Hexagonal NbMoC2 from first principles

NbMoC2 was built from NbMoN2 (P63/mmc; itself made from MoN by substitution) by replacing N by C.

VASP relaxed the cell in r2SCAN, with PBE PAW potentials (C, Nb_sv, Mo_sv), a 520 eV cutoff, Gaussian smearing of 0.1 eV. That geometry also served for RPA@r2SCAN (VASP). A copy was also relaxed with PBEsol (VASP).

Computing times, on virtual CPUs of a shared AMD EPYC server
Method | k-points | One run
r2SCAN (VASP) | 14×14×3 | not given
r2SCAN (GPAW) | 14×14×3 | 4.1 min on 8 CPUs
PBEsol (VASP) | 14×14×3 | not given
TPSS (Quantum ESPRESSO) | 14×14×3 | not given
TM (VASP) | 14×14×3 | not given
RPA@r2SCAN (VASP) | n/a | not given
PBEsol+DMFT (w2dynamics) | 12×12×4 | not given
One run is the wall time to compute the 8-atom cell from scratch, at fixed geometry with those k-points, plus any analysis of its bands, orbitals and charges, which differs between methods. The RPA's time for a cell covers about twenty starts of its program, on the primitive cell and several k-meshes, which count as one run. DMFT's k-points and times are for primitive cells, which can have fewer atoms, and one run covers its bands and all the iterations of its loop.

The formation energy's elemental references include diamond-cubic C. The RPA's numerical error is about 5 meV per atom in a crystal with a clear gap and 15 in one without, or at times three times that, so it doesn't resolve smaller differences. The density of states is a broadened average over interpolated bands, and can be 20% or more from the value at the Fermi level itself.

The crystal is hexagonal (P63/mmc). Its primitive cell in JSON:
{"lattice_angstrom": [[3.0026, 0.0, 0.0], [-1.5013, 2.6003, 0.0], [0.0, 0.0, 11.3604]], "species": ["C", "C", "C", "C", "Nb", "Nb", "Mo", "Mo"], "fractional": [[0.3333, 0.6667, 0.38], [0.6667, 0.3333, 0.62], [0.6667, 0.3333, 0.88], [0.3333, 0.6667, 0.12], [0.0, 0.0, 0.25], [0.0, 0.0, 0.75], [0.0, 0.0, 0.5], [0.0, 0.0, 0.0]]}

At 0 K, the machine-learned potential PET-OMat-S finds no imaginary vibration in a supercell of 32 atoms.

Method | Formation energy (eV/atom) | Volume per atom (Å³) | Density of states within 0.4 eV of E_F (states/eV per atom)
r2SCAN | −0.104 | 11.09 | 0.74
PBEsol | −0.092 | 10.83 | 0.75
RPA@r2SCAN | −0.068 | n/a | n/a

It has no band gap in r2SCAN, and the states at the Fermi level are mainly Mo d and Nb d. Dynamical mean-field theory (PBEsol+DMFT in w2dynamics; U = 3.7 eV and J = 0.53 eV on Mo d; U = 3.1 eV and J = 0.48 eV on Nb d) describes the paramagnet at 600 K. Such results depend on U and J. The paramagnet is a Fermi liquid. It has a mass enhancement of 1.2 and no large unscreened d moment.